Relaxed structures: In4SiO8

Hydrostatic pressure was applied to In4SiO8. The atoms and the lattice relaxed at each pressure.

In4SiO8 (C2/m), unstable to distortion according to a learned potential, relaxed in PBEsol (Quantum ESPRESSO):
{"group": "C2/m", "cell": {"a": 13.135, "b": 3.176, "c": 10.055, "beta": 127.16}, "sites": [["In", "4i", 0.0432, 0.5, 0.7427], ["In", "4i", 0.2472, 0, 0.6477], ["O", "4i", 0.0718, 0.5, 0.9664], ["O", "4i", 0.1226, 0, 0.2075], ["O", "4i", 0.1275, 0, 0.7202], ["O", "4i", 0.1466, 0.5, 0.4682], ["Si", "2a", 0, 0, 0]]}

In4SiO8 (C2/m), at 1.5 GPa, relaxed in r2SCAN (VASP):
{"group": "C2/m", "cell": {"a": 13.009, "b": 3.17, "c": 10.054, "beta": 127.14}, "sites": [["In", "4i", 0.044, 0.5, 0.7474], ["In", "4i", 0.2474, 0, 0.648], ["O", "4i", 0.0777, 0.5, 0.9752], ["O", "4i", 0.1158, 0, 0.209], ["O", "4i", 0.1296, 0, 0.724], ["O", "4i", 0.1457, 0.5, 0.4692], ["Si", "2a", 0, 0, 0]]}

In4SiO8 (C2/m), at 1.5 GPa, relaxed in PBEsol (Quantum ESPRESSO):
{"group": "C2/m", "cell": {"a": 12.927, "b": 3.157, "c": 10.018, "beta": 126.92}, "sites": [["In", "4i", 0.0433, 0.5, 0.7473], ["In", "4i", 0.2469, 0, 0.6474], ["O", "4i", 0.0788, 0.5, 0.976], ["O", "4i", 0.1157, 0, 0.2107], ["O", "4i", 0.13, 0, 0.7254], ["O", "4i", 0.1456, 0.5, 0.4696], ["Si", "2a", 0, 0, 0]]}

In4SiO8 (C2/m), at 3 GPa, relaxed in r2SCAN (VASP):
{"group": "C2/m", "cell": {"a": 12.858, "b": 3.153, "c": 10.012, "beta": 126.91}, "sites": [["In", "4i", 0.0437, 0.5, 0.7503], ["In", "4i", 0.2473, 0, 0.6482], ["O", "4i", 0.0825, 0.5, 0.9823], ["O", "4i", 0.1103, 0, 0.211], ["O", "4i", 0.1311, 0, 0.7276], ["O", "4i", 0.1452, 0.5, 0.4706], ["Si", "2a", 0, 0, 0]]}

In4SiO8 (C2/m), at 3 GPa, relaxed in PBEsol (Quantum ESPRESSO):
{"group": "C2/m", "cell": {"a": 12.786, "b": 3.141, "c": 9.983, "beta": 126.76}, "sites": [["In", "4i", 0.0434, 0.5, 0.7503], ["In", "4i", 0.2468, 0, 0.6474], ["O", "4i", 0.0832, 0.5, 0.9823], ["O", "4i", 0.111, 0, 0.2124], ["O", "4i", 0.1317, 0, 0.7287], ["O", "4i", 0.145, 0.5, 0.4706], ["Si", "2a", 0, 0, 0]]}

In4SiO8 (C2/m), at 4.5 GPa, relaxed in r2SCAN (VASP):
{"group": "C2/m", "cell": {"a": 12.758, "b": 3.139, "c": 9.972, "beta": 126.79}, "sites": [["In", "4i", 0.0435, 0.5, 0.7522], ["In", "4i", 0.2474, 0, 0.6485], ["O", "4i", 0.0857, 0.5, 0.9871], ["O", "4i", 0.1066, 0, 0.2121], ["O", "4i", 0.1322, 0, 0.7298], ["O", "4i", 0.1449, 0.5, 0.4716], ["Si", "2a", 0, 0, 0]]}

In4SiO8 (C2/m), at 4.5 GPa, relaxed in PBEsol (Quantum ESPRESSO):
{"group": "C2/m", "cell": {"a": 12.689, "b": 3.128, "c": 9.95, "beta": 126.7}, "sites": [["In", "4i", 0.0437, 0.5, 0.7523], ["In", "4i", 0.2468, 0, 0.6474], ["O", "4i", 0.0861, 0.5, 0.9867], ["O", "4i", 0.1077, 0, 0.2134], ["O", "4i", 0.1328, 0, 0.7308], ["O", "4i", 0.1445, 0.5, 0.4712], ["Si", "2a", 0, 0, 0]]}
